Relaxed structures: Zr4CN3

In Zr4CN3, one N atom in 12 (site 1 of 3) was replaced by Cl or Se. All runs used one cell of 32 atoms, in which the atoms and the lattice relaxed.

Zr4CN3 (P2/m), relaxed in PBEsol (VASP):
{"group": "P2/m", "cell": {"a": 5.474, "b": 3.19, "c": 5.517, "beta": 90.04}, "sites": [["C", "1h", 0.5, 0.5, 0.5], ["N", "1a", 0, 0, 0], ["N", "1d", 0.5, 0, 0], ["N", "1f", 0, 0.5, 0.5], ["Zr", "2m", 0.2523, 0, 0.6668], ["Zr", "2n", 0.2518, 0.5, 0.1668]]}

Cl substituting for N (site 1 of 3) in Zr4CN3 (P2/m), 1 in 12, relaxed in r2SCAN (VASP):
{"group": "C2/m", "cell": {"a": 11.193, "b": 12.948, "c": 7.922, "beta": 134.93}, "sites": [["C", "4h", 0, 0.126, 0.5], ["C", "4h", 0, 0.3735, 0.5], ["Cl", "2a", 0, 0, 0], ["N", "2b", 0, 0.5, 0], ["N", "4e", 0.25, 0.25, 0], ["N", "4g", 0, 0.2503, 0], ["N", "4i", 0.2486, 0.5, 0.9975], ["N", "8j", 0.2499, 0.1245, 0.4994], ["Zr", "4i", 0.0382, 0, 0.35], ["Zr", "4i", 0.0414, 0.5, 0.3349], ["Zr", "8j", 0.0417, 0.2475, 0.3328], ["Zr", "8j", 0.2086, 0.376, 0.1656], ["Zr", "8j", 0.2281, 0.1333, 0.1775]]}

Cl substituting for N (site 1 of 3) in Zr4CN3 (P2/m), 1 in 12, relaxed in PBEsol (VASP):
{"group": "C2/m", "cell": {"a": 11.087, "b": 12.848, "c": 7.856, "beta": 134.87}, "sites": [["C", "4h", 0, 0.1261, 0.5], ["C", "4h", 0, 0.3733, 0.5], ["Cl", "2a", 0, 0, 0], ["N", "2b", 0, 0.5, 0], ["N", "4e", 0.25, 0.25, 0], ["N", "4g", 0, 0.2503, 0], ["N", "4i", 0.249, 0.5, 0.9979], ["N", "8j", 0.2499, 0.3754, 0.5002], ["Zr", "4i", 0.0394, 0, 0.3499], ["Zr", "4i", 0.0425, 0.5, 0.3351], ["Zr", "8j", 0.0422, 0.2477, 0.3322], ["Zr", "8j", 0.2078, 0.3759, 0.1654], ["Zr", "8j", 0.2265, 0.1329, 0.1767]]}

Se substituting for N (site 1 of 3) in Zr4CN3 (P2/m), 1 in 12, relaxed in r2SCAN (VASP):
{"group": "C2/m", "cell": {"a": 11.244, "b": 12.992, "c": 7.958, "beta": 134.92}, "sites": [["C", "4h", 0, 0.126, 0.5], ["C", "4h", 0, 0.373, 0.5], ["N", "2b", 0, 0.5, 0], ["N", "4e", 0.25, 0.25, 0], ["N", "4g", 0, 0.2524, 0], ["N", "4i", 0.2475, 0.5, 0.005], ["N", "8j", 0.2475, 0.3742, 0.4949], ["Se", "2a", 0, 0, 0], ["Zr", "4i", 0.186, 0.5, 0.6449], ["Zr", "4i", 0.207, 0, 0.6656], ["Zr", "8j", 0.0427, 0.3764, 0.8347], ["Zr", "8j", 0.0514, 0.1344, 0.8226], ["Zr", "8j", 0.209, 0.2523, 0.6665]]}

Se substituting for N (site 1 of 3) in Zr4CN3 (P2/m), 1 in 12, relaxed in PBEsol (VASP):
{"group": "C2/m", "cell": {"a": 11.141, "b": 12.892, "c": 7.893, "beta": 134.87}, "sites": [["C", "4h", 0, 0.1272, 0.5], ["C", "4h", 0, 0.3736, 0.5], ["N", "2b", 0, 0.5, 0], ["N", "4e", 0.25, 0.25, 0], ["N", "4g", 0, 0.2521, 0], ["N", "4i", 0.2435, 0.5, 0.9959], ["N", "8j", 0.2476, 0.3744, 0.4955], ["Se", "2a", 0, 0, 0], ["Zr", "4i", 0.0422, 0.5, 0.3346], ["Zr", "4i", 0.0424, 0, 0.3556], ["Zr", "8j", 0.0428, 0.2479, 0.3325], ["Zr", "8j", 0.2076, 0.3764, 0.1647], ["Zr", "8j", 0.228, 0.1341, 0.1775]]}
